Relaxed structures: LiSe8

In LiSe8, a fraction x of the Se atoms was replaced by S. Every composition used one cell of 9 atoms with 8 of these sites, and the atoms and the lattice relaxed.

LiSe8 (C2/m), relaxed in LDA (SIESTA):
{"group": "C2/m", "cell": {"a": 10.858, "b": 7.967, "c": 5.342, "beta": 114.09}, "sites": [["Li", "2a", 0, 0, 0], ["Se", "4i", 0.1585, 0.5, 0.2607], ["Se", "4i", 0.2458, 0.5, 0.719], ["Se", "8j", 0.0529, 0.2352, 0.7299]]}

LiSe5S3 (P1), relaxed in BEEF-vdW (VASP) (doubtful: this method may have relaxed the cell to another structure than the given one):
9
Lattice="5.7088 -4.3217 -0.0955 5.5754 4.1545 -0.0428 -2.3368 0.0629 5.017" pbc="T T T"
S 2.341 -0.505 1.343
Se 4.322 2.035 1.253
Se 4.756 -2.328 1.437
S 6.574 0.396 1.523
S 4.152 2.173 3.328
Se 2.271 -0.437 3.408
Se 6.562 0.463 3.584
Se 4.592 -2.093 3.651
Li -2.118 -0.059 5.005

LiSe5S3 (P1), relaxed in LDA (SIESTA):
9
Lattice="4.9085 -4.2421 0.0788 4.7927 4.0872 0.1124 -1.8661 0.0502 4.7683" pbc="T T T"
Se 4.382 -2.185 1.375
Se 3.455 2.066 1.362
S 1.951 -0.44 1.461
S 5.913 0.383 1.504
Se 1.781 -0.363 3.539
S 3.463 2.022 3.461
Se 4.432 -2.251 3.627
Se 5.82 0.461 3.586
Li 3.069 4.025 4.803

LiSe3S5 (P1), relaxed in BEEF-vdW (VASP) (doubtful: this method may have relaxed the cell to another structure than the given one):
9
Lattice="5.6831 -4.1614 0.0116 5.5753 4.0189 0.013 -2.2569 0.0289 4.9054" pbc="T T T"
Se 2.463 -0.494 1.325
S 4.456 1.941 1.435
Se 6.644 0.382 1.516
S 4.766 -2.248 1.593
S 4.261 2.149 3.342
S 2.404 -0.386 3.376
S 6.62 0.392 3.582
Se 4.65 -2.133 3.671
Li 8.746 -0.17 4.81

LiSe3S5 (P1), relaxed in r2SCAN+D3(BJ) (our DFT code) (doubtful: this method may have relaxed the cell to another structure than the given one):
9
Lattice="5.4051 -4.0518 -0.0009 5.3273 3.9474 -0.0159 -2.1709 0.0111 4.7898" pbc="T T T"
Se 2.289 -0.449 1.28
S 4.185 1.905 1.334
Se 6.383 0.335 1.401
S 4.524 -2.178 1.523
S 4.082 2.094 3.24
S 2.224 -0.361 3.314
S 6.321 0.398 3.44
Se 4.429 -2.059 3.577
Li 8.369 -0.151 4.755

LiSe3S5 (P1), relaxed in HSE06+D3(BJ) (our DFT code):
9
Lattice="5.1432 -3.8537 0.0451 5.1089 3.8069 -0.027 -2.0602 -0.0335 4.7874" pbc="T T T"
Li 10.067 -0.124 0.022
Se 6.155 0.123 1.343
Se 2.118 -0.203 1.382
S 3.855 1.929 1.416
S 4.325 -2.05 1.478
S 3.942 1.995 3.311
S 2.068 -0.147 3.405
S 6.094 0.188 3.366
Se 4.395 -2.079 3.517

LiSe3S5 (P1), relaxed in LDA (SIESTA):
9
Lattice="4.9892 -4.038 0.079 4.8713 3.8773 0.0194 -1.9443 -0.0052 4.6818" pbc="T T T"
Li 9.665 -0.243 0.099
Se 2.023 -0.396 1.339
Se 5.989 0.192 1.313
S 3.627 1.95 1.353
S 4.314 -2.177 1.462
S 3.711 2.003 3.284
S 1.95 -0.283 3.421
S 5.87 0.354 3.387
Se 4.377 -2.224 3.563

LiSeS7 (Cm), relaxed in BEEF-vdW (VASP):
{"group": "Cm", "cell": {"a": 10.589, "b": 7.897, "c": 5.412, "beta": 113.73}, "sites": [["Li", "2a", 0.0024, 0, 0.0075], ["S", "2a", 0.1592, 0.5, 0.3129], ["S", "2a", 0.2317, 0.5, 0.6962], ["S", "2a", 0.2609, 0, 0.2906], ["S", "4b", 0.0421, 0.2371, 0.6898], ["S", "4b", 0.4607, 0.2634, 0.3034], ["Se", "2a", 0.3403, 0, 0.7065]]}

LiSeS7 (Cm), relaxed in r2SCAN+D3(BJ) (our DFT code):
{"group": "Cm", "cell": {"a": 10.348, "b": 7.643, "c": 5.249, "beta": 113.83}, "sites": [["Li", "2a", 0.0012, 0, 0.002], ["S", "2a", 0.1581, 0.5, 0.3013], ["S", "2a", 0.2336, 0.5, 0.6958], ["S", "2a", 0.2599, 0, 0.2927], ["S", "4b", 0.0448, 0.2383, 0.6963], ["S", "4b", 0.4582, 0.2627, 0.2993], ["Se", "2a", 0.3412, 0, 0.7171]]}

LiSeS7 (Cm), relaxed in HSE06+D3(BJ) (our DFT code):
{"group": "Cm", "cell": {"a": 10.085, "b": 7.51, "c": 5.158, "beta": 113.59}, "sites": [["Li", "2a", 0.0008, 0, 0.0007], ["S", "2a", 0.1555, 0.5, 0.2975], ["S", "2a", 0.2325, 0.5, 0.6954], ["S", "2a", 0.2598, 0, 0.2933], ["S", "4b", 0.0468, 0.2381, 0.6983], ["S", "4b", 0.4582, 0.2623, 0.2974], ["Se", "2a", 0.3414, 0, 0.7217]]}

LiSeS7 (Cm), relaxed in LDA (SIESTA):
{"group": "Cm", "cell": {"a": 10.117, "b": 7.372, "c": 5.082, "beta": 113.86}, "sites": [["Li", "2a", 0.4993, 0.5, 0.997], ["S", "2a", 0.1586, 0.5, 0.2852], ["S", "2a", 0.2377, 0.5, 0.6985], ["S", "2a", 0.2556, 0, 0.2872], ["S", "4b", 0.0513, 0.2351, 0.7065], ["S", "4b", 0.4549, 0.2644, 0.2918], ["Se", "2a", 0.3364, 0, 0.7354]]}

LiS8 (C2/m), relaxed in LDA (SIESTA):
{"group": "C2/m", "cell": {"a": 9.963, "b": 7.388, "c": 5.012, "beta": 113.74}, "sites": [["Li", "2a", 0, 0, 0], ["S", "4i", 0.159, 0.5, 0.2789], ["S", "4i", 0.2388, 0.5, 0.6976], ["S", "8j", 0.0495, 0.2373, 0.7099]]}
